Trigonal KPtS6I from first principles

This crystal was modelled from KNiS6I (P312; itself made from NaNiO6I by substitution) by replacing Ni by Pt.

PBEsol: plane-wave DFT (VASP), gave the structure
MACE-MPA-0: machine-learned potential, relaxed for itself

Computing times, on virtual CPUs of a shared server
Method | k-points | One run
PBEsol (VASP) | 6×6×4 | 2.5 min on 1 CPU
MACE-MPA-0 | n/a | under 1 s on 1 CPU
One run is the wall time to compute the 9-atom cell from scratch, at fixed geometry with those k-points, plus any analysis of its bands, orbitals and charges, which differs between methods.

Spin-orbit coupling is left out of the properties listed below, though the crystal holds I and Pt. The formation energy's elemental references include the I2 molecule and the S8 molecule.

{"space_group": "P312 (No. 149)", "abc_angstrom": [6.144, 6.144, 7.399], "angles": [90, 90, 120], "sites": [["S", "6l", 0.3511, 0.3141, 0.3108], ["K", "1c", 0.3333, 0.6667, 0], ["Pt", "1f", 0.6667, 0.3333, 0.5], ["I", "1b", 0, 0, 0.5]]}

At 0 K, MACE-MPA-0 finds no imaginary vibration in a supercell of 72 atoms. In PBEsol it is unstable against its elements.

Band gap (eV): PBEsol gives 0.08
Formation energy (eV/atom): PBEsol gives 0.047, MACE-MPA-0 gives 0.034
Volume per atom (Å³): PBEsol gives 26.87, MACE-MPA-0 gives 30.00
Bulk modulus (GPa): MACE-MPA-0 gives 19